Relaxed structures: Hf2ZrNbO8

In Hf2ZrNbO8, every Nb atom was replaced by Si, V or Ge. Each began in the structure of Hf2ZrNbO8, and the atoms and the lattice relaxed within its symmetry.

Hf2ZrGeO8 (Pmm2), held on the lattice of Hf2ZrNbO8, relaxed in PBE (VASP):
{"group": "Pmm2", "cell": {"a": 3.591, "b": 3.592, "c": 10.402}, "sites": [["Ge", "1d", 0.5, 0.5, 0.2513], ["Hf", "1a", 0, 0, 0.4994], ["Hf", "1d", 0.5, 0.5, 0.7493], ["O", "1b", 0, 0.5, 0.0939], ["O", "1b", 0, 0.5, 0.3366], ["O", "1b", 0, 0.5, 0.593], ["O", "1b", 0, 0.5, 0.8432], ["O", "1c", 0.5, 0, 0.1655], ["O", "1c", 0.5, 0, 0.4076], ["O", "1c", 0.5, 0, 0.6548], ["O", "1c", 0.5, 0, 0.9048], ["Zr", "1a", 0, 0, 0.0007]]}
